Computed properties of Cd2YBiO4Br2 (Pm)

Cd2YBiO4Br2 was built from CdBiO2Cl (P21/m) by replacing Cl by Br, then replacing 50% of the Bi by Y in an ordered pattern.

We optimised the atoms and lattice with plane-wave PBEsol in our DFT code, keeping the symmetry. We then ran the hybrid HSE06@PBE (GPAW) on the result. For comparison we relaxed it with the machine-learned potential MACE-MPA-0.

Computing times, on virtual CPUs of a shared Intel Xeon (Granite Rapids) server
Method | k-points | One run
PBEsol (our DFT code) | 4×6×4 | 2.2 min on 1 CPU
r2SCAN (VASP) | 4×6×4 | not given
HSE06@PBE (GPAW) | 2×4×2 | not given
MACE-MPA-0 | n/a | under 1 s on 1 CPU
One run is the wall time to compute the 10-atom cell from scratch, at fixed geometry with those k-points, plus any analysis of its bands, orbitals and charges, which differs between methods.

Spin-orbit coupling is left out of the properties listed below, though the crystal holds Bi. The formation energy's elemental references include the Br2 molecule.

The crystal is monoclinic (Pm). Its primitive cell in extended XYZ format, in Å:
10
Lattice="6.5676 0 0.3882 0 4.1802 0 -0.6908 0 7.6194" pbc="T T T"
O 0.013 1.045 1.132
O 5.867 3.135 6.928
O 0.159 3.135 3.176
O 5.865 1.045 4.97
Br 2.54 1.045 5.647
Br 3.118 3.135 1.998
Cd 5.745 3.135 1.393
Cd 0.143 1.045 6.736
Y 0.92 1.045 3.084
Bi 5.015 3.135 4.973

Y has 1 Br at 3.03 and 4 O at 2.15 to 2.23 Å; Cd has 1 Br at 2.63 to 2.70 and 4 O at 2.18 to 2.38 Å; Bi has 4 O at 2.13 to 2.26 Å.

At 0 K, PBEsol finds no imaginary vibration at the zone centre.

Property | PBEsol | HSE06@PBE | MACE-MPA-0
Band gap (eV) | 2.80 | 3.94 | n/a
Formation energy (eV/atom) | −1.690 | n/a | −1.776
Volume per atom (Å³) | 21.03 | n/a | 22.54
Bulk modulus (GPa) | 35 | n/a | 39
Shear modulus (GPa) | 15 | n/a | 15
Debye temperature from elasticity (K) | 192 | n/a | 194

In PBEsol the gap is indirect; the valence edge is mainly O p and Br p.